Relaxed structures: YIr2B2

In YIr2B2, every Ir atom was replaced by Co, Ni or Pt. Each began in the structure of YIr2B2, and the atoms and the lattice relaxed within its symmetry.

YIr2B2 (Fddd), relaxed in r2SCAN:
{"group": "Fddd", "origin": 2, "cell": {"a": 5.815, "b": 9.283, "c": 10.792}, "sites": [["B", "16f", 0.125, 0.3057, 0.125], ["Ir", "16g", 0.125, 0.125, 0.2528], ["Y", "8b", 0.125, 0.125, 0.625]]}

YIr2B2 (Fddd), relaxed in PBEsol:
{"group": "Fddd", "origin": 2, "cell": {"a": 5.761, "b": 9.226, "c": 10.795}, "sites": [["B", "16f", 0.125, 0.3064, 0.125], ["Ir", "16g", 0.125, 0.125, 0.2518], ["Y", "8b", 0.125, 0.125, 0.625]]}

YCo2B2 (Fddd), relaxed in PBEsol:
{"group": "Fddd", "origin": 2, "cell": {"a": 5.523, "b": 8.602, "c": 9.85}, "sites": [["B", "16f", 0.125, 0.3051, 0.125], ["Co", "16g", 0.125, 0.125, 0.2507], ["Y", "8b", 0.125, 0.125, 0.625]]}

YNi2B2 (Fddd), relaxed in PBEsol:
{"group": "Fddd", "origin": 2, "cell": {"a": 5.771, "b": 9.004, "c": 9.262}, "sites": [["B", "16f", 0.125, 0.3057, 0.125], ["Ni", "16g", 0.125, 0.125, 0.2551], ["Y", "8b", 0.125, 0.125, 0.625]]}

YPt2B2 (Fddd), unstable to distortion according to a learned potential, relaxed in PBEsol:
{"group": "Fddd", "origin": 2, "cell": {"a": 6.595, "b": 9.342, "c": 9.681}, "sites": [["B", "16g", 0.125, 0.125, 0.4446], ["Pt", "16f", 0.125, 0.2706, 0.625], ["Y", "8a", 0.125, 0.125, 0.125]]}

YCo2B2 (Fddd), held on the lattice of YIr2B2, relaxed in r2SCAN:
{"group": "Fddd", "origin": 2, "cell": {"a": 5.818, "b": 9.284, "c": 10.787}, "sites": [["B", "16f", 0.125, 0.2961, 0.125], ["Co", "16g", 0.125, 0.125, 0.0006], ["Y", "8b", 0.125, 0.125, 0.625]]}

YCo2B2 (Fddd), held on the lattice of YIr2B2, relaxed in PBEsol:
{"group": "Fddd", "origin": 2, "cell": {"a": 5.761, "b": 9.226, "c": 10.795}, "sites": [["B", "16f", 0.125, 0.2966, 0.125], ["Co", "16g", 0.125, 0.125, 0.0009], ["Y", "8b", 0.125, 0.125, 0.625]]}
